Relaxed structures: Pt2Pd4GeSi2

One point defect at a time was put into Pt2Pd4GeSi2: Si vacancy (site 2 of 2); Ge-on-Si antisite (site 2 of 2); Pd-on-Pt antisite (3-fold site). The perfect cell has 27 atoms. Its lattice was held, and the atoms relaxed.

Pt2Pd4GeSi2 (P1), relaxed in r2SCAN:
27
Lattice="-3.2677 -3.556 5.5893 3.3161 3.556 5.6174 -6.5837 3.556 -0.028" pbc="T T T"
Pt -5.717 3.554 1.48
Pd -1.224 1.777 2.255
Pd -4.628 1.774 3.463
Pd -4.628 5.33 3.463
Si -6.574 0.001 3.744
Si 0.01 0.001 3.772
Si 0.01 3.557 3.772
Pd -2.459 -0.004 4.114
Pd -2.459 3.552 4.114
Pt -7.254 1.776 5.331
Pt -0.67 1.776 5.359
Pt -0.67 5.332 5.359
Si -3.232 -1.781 5.627
Pd -4.964 -0.005 5.609
Si -3.232 1.775 5.627
Pd -4.964 3.551 5.609
Pd 1.62 3.551 5.637
Si -3.232 5.331 5.627
Pt -2.401 -0.002 7.098
Pt -2.401 3.554 7.098
Ge -6.573 0.02 7.418
Ge 0.011 0.02 7.446
Ge 0.011 3.576 7.446
Pd -4.492 1.777 7.844
Pd -4.492 5.333 7.844
Pd -1.312 1.774 9.08
Pd -5.727 3.552 9.703

A neutral Si vacancy (site 2 of 2) in Pt2Pd4GeSi2 (P1), 27-atom cell, relaxed in r2SCAN:
26
Lattice="-3.2677 -3.556 5.5893 3.3161 3.556 5.6174 -6.5837 3.556 -0.028" pbc="T T T"
Pt -5.546 3.764 1.403
Ge -3.287 2.83 1.808
Pd -7.571 1.912 2.283
Pd -1.063 1.826 2.366
Pd -4.752 1.853 3.565
Pd -4.779 5.454 3.617
Si -6.56 0.093 3.707
Si 0.035 0.091 3.751
Pd -2.564 3.665 4.038
Pd -2.556 0.002 4.068
Pt -7.219 1.859 5.232
Pt -0.727 1.84 5.295
Si -3.228 1.796 5.619
Si -3.216 5.571 5.617
Pd -4.958 0.021 5.709
Pd -4.961 3.676 5.744
Pd 1.57 3.719 5.787
Pt -2.334 -0.02 7.002
Pt -2.29 3.678 6.993
Ge -6.596 2.851 7.432
Ge 0.025 2.802 7.481
Pd -4.328 1.852 7.882
Pd -1.567 1.836 9.114
Si -3.273 0.059 9.332
Pd -5.828 3.763 9.599
Pt -3.992 1.885 10.825

A neutral Si vacancy (site 2 of 2) in Pt2Pd4GeSi2 (P1), 27-atom cell, relaxed in PBEsol:
26
Lattice="-3.2603 -3.5105 5.591 3.2964 3.5105 5.612 -6.5567 3.5105 -0.0209" pbc="T T T"
Pt -5.656 3.829 1.403
Ge -3.3 3.433 1.83
Pd -1.378 1.645 2.356
Pd -4.642 1.758 3.501
Pd -4.54 5.342 3.547
Si -6.536 0.021 3.702
Si 0.072 0.088 3.74
Si -0.02 3.441 3.761
Pd -2.479 3.504 4.143
Pd -2.522 -0.209 4.193
Pt -7.047 1.788 5.302
Pt -0.708 5.324 5.288
Pt -0.732 1.703 5.398
Pd -4.926 -0.171 5.636
Si -3.255 1.637 5.645
Pd 1.58 3.618 5.647
Si -3.165 5.457 5.626
Pd -4.91 3.594 5.681
Pt -2.368 3.543 7.019
Pt -2.479 -0.279 7.055
Ge -0.047 -0.056 7.458
Ge 0.032 3.357 7.489
Pd -4.452 1.738 7.841
Pd -4.275 5.41 7.869
Pd -1.512 1.688 8.959
Pd -5.705 3.742 9.681

A neutral Ge-on-Si antisite (site 2 of 2) in Pt2Pd4GeSi2 (P1), 27-atom cell, relaxed in r2SCAN:
27
Lattice="-3.2677 -3.556 5.5893 3.3161 3.556 5.6174 -6.5837 3.556 -0.028" pbc="T T T"
Pt -5.711 3.501 1.508
Pd -1.21 1.793 2.282
Pd -4.624 5.317 3.44
Pd -4.604 1.77 3.456
Si -6.578 -0.011 3.741
Si 0.011 0.018 3.773
Si 0.005 3.557 3.78
Pd -2.441 0.034 4.09
Pd -2.45 3.559 4.123
Pt -7.224 1.787 5.285
Pt -0.675 1.774 5.384
Pt -0.66 5.33 5.38
Ge -3.236 -1.778 5.623
Pd -4.991 0.038 5.611
Si -3.232 1.778 5.627
Pd 1.594 3.507 5.63
Pd -4.958 3.555 5.597
Si -3.238 5.327 5.627
Pt -2.384 0.045 7.131
Pt -2.411 3.561 7.098
Ge -6.573 0.008 7.429
Ge 0.019 0.008 7.437
Ge 0.002 3.575 7.445
Pd -4.505 1.777 7.835
Pd -4.52 5.318 7.845
Pd -1.333 1.796 9.076
Pd -5.717 3.509 9.685

A neutral Ge-on-Si antisite (site 2 of 2) in Pt2Pd4GeSi2 (P1), 27-atom cell, relaxed in PBEsol:
27
Lattice="-3.2603 -3.5105 5.591 3.2964 3.5105 5.612 -6.5567 3.5105 -0.0209" pbc="T T T"
Pt -5.687 3.462 1.509
Pd -1.216 1.768 2.267
Pd -4.608 5.251 3.436
Pd -4.595 1.75 3.453
Si -6.554 -0.008 3.742
Si 0.008 0.016 3.768
Si 0.001 3.51 3.771
Pd -2.424 0.036 4.091
Pd -2.433 3.513 4.123
Pt -7.21 1.765 5.343
Pt -0.681 1.752 5.423
Pt -0.665 5.261 5.418
Ge -3.245 -1.755 5.61
Pd -4.984 0.037 5.602
Si -3.239 1.756 5.617
Pd -4.951 3.513 5.594
Pd 1.575 3.463 5.617
Si -3.241 5.261 5.618
Pt -2.383 0.041 7.126
Pt -2.408 3.516 7.096
Ge -6.541 0.006 7.438
Ge 0.021 0 7.441
Ge 0.007 3.524 7.449
Pd -4.494 1.753 7.83
Pd -4.506 5.254 7.847
Pd -1.332 1.77 9.063
Pd -5.689 3.465 9.688

A neutral Pd-on-Pt antisite (3-fold site) in Pt2Pd4GeSi2 (P1), 27-atom cell, relaxed in r2SCAN:
27
Lattice="-3.2677 -3.556 5.5893 3.3161 3.556 5.6174 -6.5837 3.556 -0.028" pbc="T T T"
Pt -5.697 3.586 1.456
Ge -3.298 3.528 1.844
Pd -1.254 1.751 2.238
Pd -4.55 5.342 3.421
Pd -4.707 1.784 3.49
Si 0.026 0.043 3.755
Si 0.001 3.525 3.779
Pd -2.466 -0.015 4.123
Pd -2.45 3.52 4.124
Pt -0.667 5.338 5.338
Pt -0.685 1.74 5.387
Pd -7.224 1.808 5.373
Si -3.252 -1.777 5.63
Pd -4.981 -0.019 5.6
Si -3.28 1.766 5.63
Pd 1.612 3.515 5.63
Pd -4.956 3.609 5.605
Si -3.19 5.343 5.618
Pt -2.43 -0.007 7.11
Pt -2.393 3.533 7.08
Ge 0.008 0.075 7.454
Ge 0.013 3.533 7.452
Pd -4.568 1.789 7.804
Pd -4.402 5.351 7.9
Pd -1.315 1.761 9.078
Si -3.254 3.543 9.337
Pd -5.7 3.6 9.712

A neutral Pd-on-Pt antisite (3-fold site) in Pt2Pd4GeSi2 (P1), 27-atom cell, relaxed in PBEsol:
27
Lattice="-3.2603 -3.5105 5.591 3.2964 3.5105 5.612 -6.5567 3.5105 -0.0209" pbc="T T T"
Pt -5.679 3.538 1.464
Ge -3.278 3.482 1.848
Pd -1.248 1.734 2.234
Pd -4.544 5.274 3.421
Pd -4.679 1.759 3.479
Si 0.019 0.041 3.753
Si 0 3.484 3.77
Pd -2.447 -0.012 4.121
Pd -2.433 3.479 4.122
Pt -0.69 1.723 5.422
Pd -7.206 1.782 5.414
Pt -0.675 5.269 5.385
Si -3.251 -1.755 5.617
Pd -4.972 -0.016 5.596
Si -3.278 1.745 5.619
Pd 1.592 3.476 5.617
Pd -4.949 3.555 5.599
Si -3.202 5.274 5.609
Pt -2.422 -0.007 7.104
Pt -2.393 3.49 7.081
Ge 0.015 0.062 7.455
Ge 0.015 3.494 7.455
Pd -4.545 1.762 7.811
Pd -4.414 5.281 7.883
Pd -1.321 1.741 9.068
Si -3.252 3.496 9.338
Pd -5.677 3.548 9.713
